Relaxed structures: Ti2CN

In Ti2CN, every Ti atom was replaced by V or Zr. Each began in the structure of Ti2CN, and the atoms and the lattice relaxed within its symmetry.

Ti2CN (P3m1), relaxed in N12 (VASP):
{"group": "P3m1", "cell": {"a": 2.987, "c": 14.648}, "sites": [["C", "1a", 0, 0, 0.0814], ["C", "1a", 0, 0, 0.5838], ["C", "1b", "1/3", "2/3", 0.2515], ["N", "1b", "1/3", "2/3", 0.7519], ["N", "1c", "2/3", "1/3", 0.4174], ["N", "1c", "2/3", "1/3", 0.914], ["Ti", "1a", 0, 0, 0.3325], ["Ti", "1a", 0, 0, 0.8322], ["Ti", "1b", "1/3", "2/3", 0.0003], ["Ti", "1b", "1/3", "2/3", 0.5021], ["Ti", "1c", "2/3", "1/3", 0.1661], ["Ti", "1c", "2/3", "1/3", 0.6668]]}

Ti2CN (P3m1), relaxed in rev-vdW-DF2 (VASP):
{"group": "P3m1", "cell": {"a": 3.023, "c": 14.819}, "sites": [["C", "1a", 0, 0, 0.0809], ["C", "1a", 0, 0, 0.584], ["C", "1b", "1/3", "2/3", 0.2516], ["N", "1b", "1/3", "2/3", 0.752], ["N", "1c", "2/3", "1/3", 0.4176], ["N", "1c", "2/3", "1/3", 0.9139], ["Ti", "1a", 0, 0, 0.3326], ["Ti", "1a", 0, 0, 0.8323], ["Ti", "1b", "1/3", "2/3", 0.5022], ["Ti", "1b", "1/3", "2/3", 0.9999], ["Ti", "1c", "2/3", "1/3", 0.1659], ["Ti", "1c", "2/3", "1/3", 0.6671]]}

Ti2CN (P3m1), relaxed in r2SCAN+SOC (our DFT code):
{"group": "P3m1", "cell": {"a": 3.026, "c": 14.833}, "sites": [["C", "1a", 0, 0, 0.0806], ["C", "1a", 0, 0, 0.5841], ["C", "1b", "1/3", "2/3", 0.2518], ["N", "1b", "1/3", "2/3", 0.7523], ["N", "1c", "2/3", "1/3", 0.4176], ["N", "1c", "2/3", "1/3", 0.9135], ["Ti", "1a", 0, 0, 0.3324], ["Ti", "1a", 0, 0, 0.8322], ["Ti", "1b", "1/3", "2/3", 0.0003], ["Ti", "1b", "1/3", "2/3", 0.5024], ["Ti", "1c", "2/3", "1/3", 0.1659], ["Ti", "1c", "2/3", "1/3", 0.6668]]}

Ti2CN (P3m1), relaxed in HISS (our DFT code):
{"group": "P3m1", "cell": {"a": 2.999, "c": 14.696}, "sites": [["C", "1a", 0, 0, 0.0805], ["C", "1a", 0, 0, 0.5839], ["C", "1b", "1/3", "2/3", 0.252], ["N", "1b", "1/3", "2/3", 0.7526], ["N", "1c", "2/3", "1/3", 0.4176], ["N", "1c", "2/3", "1/3", 0.9134], ["Ti", "1a", 0, 0, 0.332], ["Ti", "1a", 0, 0, 0.8317], ["Ti", "1b", "1/3", "2/3", 0.0005], ["Ti", "1b", "1/3", "2/3", 0.5032], ["Ti", "1c", "2/3", "1/3", 0.1657], ["Ti", "1c", "2/3", "1/3", 0.6669]]}

V2CN (P3m1), relaxed in PBEsol (our DFT code):
{"group": "P3m1", "cell": {"a": 2.893, "c": 14.236}, "sites": [["C", "1a", 0, 0, 0.0824], ["C", "1a", 0, 0, 0.5838], ["C", "1b", "1/3", "2/3", 0.2501], ["N", "1b", "1/3", "2/3", 0.751], ["N", "1c", "2/3", "1/3", 0.4171], ["N", "1c", "2/3", "1/3", 0.9155], ["V", "1a", 0, 0, 0.3312], ["V", "1a", 0, 0, 0.8348], ["V", "1b", "1/3", "2/3", 0.5032], ["V", "1b", "1/3", "2/3", 0.9994], ["V", "1c", "2/3", "1/3", 0.1675], ["V", "1c", "2/3", "1/3", 0.6638]]}

V2CN (P3m1), relaxed in r2SCAN+SOC (our DFT code):
{"group": "P3m1", "cell": {"a": 2.912, "c": 14.328}, "sites": [["C", "1a", 0, 0, 0.0822], ["C", "1a", 0, 0, 0.5839], ["C", "1b", "1/3", "2/3", 0.2502], ["N", "1b", "1/3", "2/3", 0.7513], ["N", "1c", "2/3", "1/3", 0.4171], ["N", "1c", "2/3", "1/3", 0.9154], ["V", "1a", 0, 0, 0.3303], ["V", "1a", 0, 0, 0.8351], ["V", "1b", "1/3", "2/3", 0.5044], ["V", "1b", "1/3", "2/3", 0.9998], ["V", "1c", "2/3", "1/3", 0.1678], ["V", "1c", "2/3", "1/3", 0.6626]]}

V2CN (P3m1), relaxed in HSE06 (our DFT code):
{"group": "P3m1", "cell": {"a": 2.898, "c": 14.13}, "sites": [["C", "1a", 0, 0, 0.0813], ["C", "1a", 0, 0, 0.5838], ["C", "1b", "1/3", "2/3", 0.2496], ["N", "1b", "1/3", "2/3", 0.7519], ["N", "1c", "2/3", "1/3", 0.4166], ["N", "1c", "2/3", "1/3", 0.9156], ["V", "1a", 0, 0, 0.3281], ["V", "1a", 0, 0, 0.84], ["V", "1b", "1/3", "2/3", 0.507], ["V", "1b", "1/3", "2/3", 0.9953], ["V", "1c", "2/3", "1/3", 0.17], ["V", "1c", "2/3", "1/3", 0.6608]]}

Zr2CN (P3m1), relaxed in N12 (VASP):
{"group": "P3m1", "cell": {"a": 3.25, "c": 15.905}, "sites": [["C", "1a", 0, 0, 0.0804], ["C", "1a", 0, 0, 0.5839], ["C", "1b", "1/3", "2/3", 0.2522], ["N", "1b", "1/3", "2/3", 0.7531], ["N", "1c", "2/3", "1/3", 0.4175], ["N", "1c", "2/3", "1/3", 0.913], ["Zr", "1a", 0, 0, 0.3323], ["Zr", "1a", 0, 0, 0.8325], ["Zr", "1b", "1/3", "2/3", 0.0003], ["Zr", "1b", "1/3", "2/3", 0.5025], ["Zr", "1c", "2/3", "1/3", 0.1658], ["Zr", "1c", "2/3", "1/3", 0.6667]]}

Zr2CN (P3m1), relaxed in rev-vdW-DF2 (VASP):
{"group": "P3m1", "cell": {"a": 3.284, "c": 16.063}, "sites": [["C", "1a", 0, 0, 0.08], ["C", "1a", 0, 0, 0.5841], ["C", "1b", "1/3", "2/3", 0.2524], ["N", "1b", "1/3", "2/3", 0.7529], ["N", "1c", "2/3", "1/3", 0.4178], ["N", "1c", "2/3", "1/3", 0.9128], ["Zr", "1a", 0, 0, 0.3326], ["Zr", "1a", 0, 0, 0.8323], ["Zr", "1b", "1/3", "2/3", 0.5025], ["Zr", "1b", "1/3", "2/3", 0.9998], ["Zr", "1c", "2/3", "1/3", 0.1658], ["Zr", "1c", "2/3", "1/3", 0.667]]}

Zr2CN (P3m1), relaxed in r2SCAN+SOC (our DFT code):
{"group": "P3m1", "cell": {"a": 3.291, "c": 16.105}, "sites": [["C", "1a", 0, 0, 0.0796], ["C", "1a", 0, 0, 0.5841], ["C", "1b", "1/3", "2/3", 0.2527], ["N", "1b", "1/3", "2/3", 0.7534], ["N", "1c", "2/3", "1/3", 0.4179], ["N", "1c", "2/3", "1/3", 0.9123], ["Zr", "1a", 0, 0, 0.3323], ["Zr", "1a", 0, 0, 0.8322], ["Zr", "1b", "1/3", "2/3", 0.0003], ["Zr", "1b", "1/3", "2/3", 0.5027], ["Zr", "1c", "2/3", "1/3", 0.1658], ["Zr", "1c", "2/3", "1/3", 0.6667]]}

Zr2CN (P3m1), relaxed in HISS (our DFT code):
{"group": "P3m1", "cell": {"a": 3.27, "c": 16.002}, "sites": [["C", "1a", 0, 0, 0.0795], ["C", "1a", 0, 0, 0.5839], ["C", "1b", "1/3", "2/3", 0.2529], ["N", "1b", "1/3", "2/3", 0.7537], ["N", "1c", "2/3", "1/3", 0.4178], ["N", "1c", "2/3", "1/3", 0.9122], ["Zr", "1a", 0, 0, 0.3322], ["Zr", "1a", 0, 0, 0.8318], ["Zr", "1b", "1/3", "2/3", 0.0003], ["Zr", "1b", "1/3", "2/3", 0.5033], ["Zr", "1c", "2/3", "1/3", 0.1656], ["Zr", "1c", "2/3", "1/3", 0.6669]]}

Zr2CN (P3m1), relaxed in HSE06 (our DFT code):
{"group": "P3m1", "cell": {"a": 3.275, "c": 16.021}, "sites": [["C", "1a", 0, 0, 0.0796], ["C", "1a", 0, 0, 0.5839], ["C", "1b", "1/3", "2/3", 0.2528], ["N", "1b", "1/3", "2/3", 0.7535], ["N", "1c", "2/3", "1/3", 0.4178], ["N", "1c", "2/3", "1/3", 0.9124], ["Zr", "1a", 0, 0, 0.3323], ["Zr", "1a", 0, 0, 0.8317], ["Zr", "1b", "1/3", "2/3", 0.5033], ["Zr", "1b", "1/3", "2/3", 0.9999], ["Zr", "1c", "2/3", "1/3", 0.1655], ["Zr", "1c", "2/3", "1/3", 0.6672]]}

Zr2CN (P3m1), held on the lattice of Ti2CN, relaxed in r2SCAN (our DFT code):
{"group": "P3m1", "cell": {"a": 3.026, "c": 14.832}, "sites": [["C", "1a", 0, 0, 0.0805], ["C", "1a", 0, 0, 0.584], ["C", "1b", "1/3", "2/3", 0.2521], ["N", "1b", "1/3", "2/3", 0.7523], ["N", "1c", "2/3", "1/3", 0.4177], ["N", "1c", "2/3", "1/3", 0.9136], ["Zr", "1a", 0, 0, 0.3337], ["Zr", "1a", 0, 0, 0.8325], ["Zr", "1b", "1/3", "2/3", 0.5016], ["Zr", "1b", "1/3", "2/3", 0.9986], ["Zr", "1c", "2/3", "1/3", 0.1658], ["Zr", "1c", "2/3", "1/3", 0.6678]]}

Zr2CN (P3m1), held on the lattice of Ti2CN, relaxed in PBEsol (our DFT code):
{"group": "P3m1", "cell": {"a": 3.004, "c": 14.723}, "sites": [["C", "1a", 0, 0, 0.0808], ["C", "1a", 0, 0, 0.5839], ["C", "1b", "1/3", "2/3", 0.2518], ["N", "1b", "1/3", "2/3", 0.752], ["N", "1c", "2/3", "1/3", 0.4176], ["N", "1c", "2/3", "1/3", 0.914], ["Zr", "1a", 0, 0, 0.334], ["Zr", "1a", 0, 0, 0.8325], ["Zr", "1b", "1/3", "2/3", 0.5013], ["Zr", "1b", "1/3", "2/3", 0.9983], ["Zr", "1c", "2/3", "1/3", 0.1659], ["Zr", "1c", "2/3", "1/3", 0.6681]]}

Zr2CN (P3m1), held on the lattice of Ti2CN, relaxed in r2SCAN+SOC (our DFT code):
{"group": "P3m1", "cell": {"a": 3.026, "c": 14.834}, "sites": [["C", "1a", 0, 0, 0.0805], ["C", "1a", 0, 0, 0.584], ["C", "1b", "1/3", "2/3", 0.2521], ["N", "1b", "1/3", "2/3", 0.7523], ["N", "1c", "2/3", "1/3", 0.4177], ["N", "1c", "2/3", "1/3", 0.9136], ["Zr", "1a", 0, 0, 0.3337], ["Zr", "1a", 0, 0, 0.8325], ["Zr", "1b", "1/3", "2/3", 0.5016], ["Zr", "1b", "1/3", "2/3", 0.9986], ["Zr", "1c", "2/3", "1/3", 0.1658], ["Zr", "1c", "2/3", "1/3", 0.6678]]}

Zr2CN (P3m1), held on the lattice of Ti2CN, relaxed in HSE06 (our DFT code):
{"group": "P3m1", "cell": {"a": 3.009, "c": 14.743}, "sites": [["C", "1a", 0, 0, 0.0805], ["C", "1a", 0, 0, 0.5838], ["C", "1b", "1/3", "2/3", 0.2521], ["N", "1b", "1/3", "2/3", 0.7523], ["N", "1c", "2/3", "1/3", 0.4177], ["N", "1c", "2/3", "1/3", 0.9136], ["Zr", "1a", 0, 0, 0.3337], ["Zr", "1a", 0, 0, 0.8322], ["Zr", "1b", "1/3", "2/3", 0.5019], ["Zr", "1b", "1/3", "2/3", 0.9984], ["Zr", "1c", "2/3", "1/3", 0.1656], ["Zr", "1c", "2/3", "1/3", 0.6681]]}
